Relaxed structures: Mg6Pd8SbAs

Biaxial strain was applied to Mg6Pd8SbAs in the (001) plane. Positive strain is tensile. Indices refer to the conventional cell of the ordered crystal (P2/m). The atoms and the rest of the lattice relaxed, so that the only stress is the imposed one.

Mg6Pd8SbAs (P2/m), -0.5% biaxial strain in the (001) plane, relaxed in r2SCAN (VASP):
{"group": "P2/m", "cell": {"a": 7.729, "b": 4.467, "c": 7.807, "beta": 109.47}, "sites": [["As", "1g", 0.5, 0, 0.5], ["Mg", "1a", 0, 0, 0], ["Mg", "1f", 0, 0.5, 0.5], ["Mg", "2m", 0.2435, 0, 0.7464], ["Mg", "2n", 0.245, 0.5, 0.25], ["Pd", "2m", 0.1293, 0, 0.3766], ["Pd", "2m", 0.3754, 0, 0.1326], ["Pd", "2n", 0.1231, 0.5, 0.8744], ["Pd", "2n", 0.3771, 0.5, 0.6207], ["Sb", "1e", 0.5, 0.5, 0]]}

Mg6Pd8SbAs (P2/m), -0.5% biaxial strain in the (001) plane, relaxed in PBEsol (VASP):
{"group": "P2/m", "cell": {"a": 7.69, "b": 4.451, "c": 7.777, "beta": 109.44}, "sites": [["As", "1g", 0.5, 0, 0.5], ["Mg", "1a", 0, 0, 0], ["Mg", "1f", 0, 0.5, 0.5], ["Mg", "2m", 0.2427, 0, 0.7462], ["Mg", "2n", 0.2445, 0.5, 0.2497], ["Pd", "2m", 0.1313, 0, 0.3773], ["Pd", "2m", 0.378, 0, 0.1336], ["Pd", "2n", 0.1243, 0.5, 0.875], ["Pd", "2n", 0.3793, 0.5, 0.6212], ["Sb", "1e", 0.5, 0.5, 0]]}

Mg6Pd8SbAs (P2/m), +0.5% biaxial strain in the (001) plane, relaxed in r2SCAN (VASP):
{"group": "P2/m", "cell": {"a": 7.769, "b": 4.511, "c": 7.807, "beta": 109.86}, "sites": [["As", "1g", 0.5, 0, 0.5], ["Mg", "1a", 0, 0, 0], ["Mg", "1e", 0.5, 0.5, 0], ["Mg", "2m", 0.2526, 0, 0.7568], ["Mg", "2n", 0.2504, 0.5, 0.2448], ["Pd", "2m", 0.1337, 0, 0.3759], ["Pd", "2m", 0.377, 0, 0.1291], ["Pd", "2n", 0.1246, 0.5, 0.8767], ["Pd", "2n", 0.3784, 0.5, 0.6229], ["Sb", "1f", 0, 0.5, 0.5]]}

Mg6Pd8SbAs (P2/m), +0.5% biaxial strain in the (001) plane, relaxed in PBEsol (VASP):
{"group": "P2/m", "cell": {"a": 7.741, "b": 4.496, "c": 7.767, "beta": 109.85}, "sites": [["As", "1g", 0.5, 0, 0.5], ["Mg", "1a", 0, 0, 0], ["Mg", "1e", 0.5, 0.5, 0], ["Mg", "2m", 0.2527, 0, 0.7575], ["Mg", "2n", 0.2502, 0.5, 0.2443], ["Pd", "2m", 0.1347, 0, 0.3786], ["Pd", "2m", 0.3778, 0, 0.1314], ["Pd", "2n", 0.1241, 0.5, 0.8754], ["Pd", "2n", 0.3779, 0.5, 0.6204], ["Sb", "1f", 0, 0.5, 0.5]]}

Mg6Pd8SbAs (P2/m), +1% biaxial strain in the (001) plane, relaxed in r2SCAN (VASP):
{"group": "P2/m", "cell": {"a": 7.753, "b": 4.534, "c": 7.846, "beta": 110.06}, "sites": [["As", "1g", 0.5, 0, 0.5], ["Mg", "1a", 0, 0, 0], ["Mg", "1e", 0.5, 0.5, 0], ["Mg", "2m", 0.2521, 0, 0.7568], ["Mg", "2n", 0.2507, 0.5, 0.2447], ["Pd", "2m", 0.1343, 0, 0.3762], ["Pd", "2m", 0.3773, 0, 0.129], ["Pd", "2n", 0.1241, 0.5, 0.8766], ["Pd", "2n", 0.3779, 0.5, 0.6229], ["Sb", "1f", 0, 0.5, 0.5]]}

Mg6Pd8SbAs (P2/m), +1% biaxial strain in the (001) plane, relaxed in PBEsol (VASP):
{"group": "P2/m", "cell": {"a": 7.725, "b": 4.518, "c": 7.806, "beta": 110.06}, "sites": [["As", "1g", 0.5, 0, 0.5], ["Mg", "1a", 0, 0, 0], ["Mg", "1e", 0.5, 0.5, 0], ["Mg", "2m", 0.2522, 0, 0.7576], ["Mg", "2n", 0.2505, 0.5, 0.2442], ["Pd", "2m", 0.1353, 0, 0.379], ["Pd", "2m", 0.378, 0, 0.1315], ["Pd", "2n", 0.1237, 0.5, 0.8752], ["Pd", "2n", 0.3774, 0.5, 0.6202], ["Sb", "1f", 0, 0.5, 0.5]]}

Mg6Pd8SbAs (P2/m), +1% biaxial strain in the (001) plane, other dimensions held, relaxed in r2SCAN (VASP):
{"group": "P2/m", "cell": {"a": 7.796, "b": 4.534, "c": 7.846, "beta": 109.85}, "sites": [["As", "1g", 0.5, 0, 0.5], ["Mg", "1a", 0, 0, 0], ["Mg", "1e", 0.5, 0.5, 0], ["Mg", "2m", 0.2526, 0, 0.757], ["Mg", "2n", 0.2505, 0.5, 0.2446], ["Pd", "2m", 0.1341, 0, 0.3765], ["Pd", "2m", 0.3771, 0, 0.1293], ["Pd", "2n", 0.1243, 0.5, 0.8763], ["Pd", "2n", 0.378, 0.5, 0.6225], ["Sb", "1f", 0, 0.5, 0.5]]}

Mg6Pd8SbAs (P2/m), +1% biaxial strain in the (001) plane, other dimensions held, relaxed in PBEsol (VASP):
{"group": "P2/m", "cell": {"a": 7.766, "b": 4.518, "c": 7.806, "beta": 109.82}, "sites": [["As", "1g", 0.5, 0, 0.5], ["Mg", "1a", 0, 0, 0], ["Mg", "1e", 0.5, 0.5, 0], ["Mg", "2m", 0.2527, 0, 0.7578], ["Mg", "2n", 0.2503, 0.5, 0.2441], ["Pd", "2m", 0.1352, 0, 0.3794], ["Pd", "2m", 0.378, 0, 0.1318], ["Pd", "2n", 0.1238, 0.5, 0.875], ["Pd", "2n", 0.3774, 0.5, 0.6198], ["Sb", "1f", 0, 0.5, 0.5]]}
